Relaxed structures: PtAgCuAl

In PtAgCuAl, every Al atom was replaced by Co, Ni, In or Ta. Each began in the structure of PtAgCuAl, and the atoms and the lattice relaxed within its symmetry.

PtAgCuIn (Pmmm), held on the lattice of PtAgCuAl, relaxed in PBE (VASP):
{"group": "Pmmm", "cell": {"a": 3.634, "b": 3.9, "c": 4.179}, "sites": [["Ag", "1d", 0.5, 0, 0.5], ["Cu", "1g", 0, 0.5, 0.5], ["In", "1a", 0, 0, 0], ["Pt", "1f", 0.5, 0.5, 0]]}
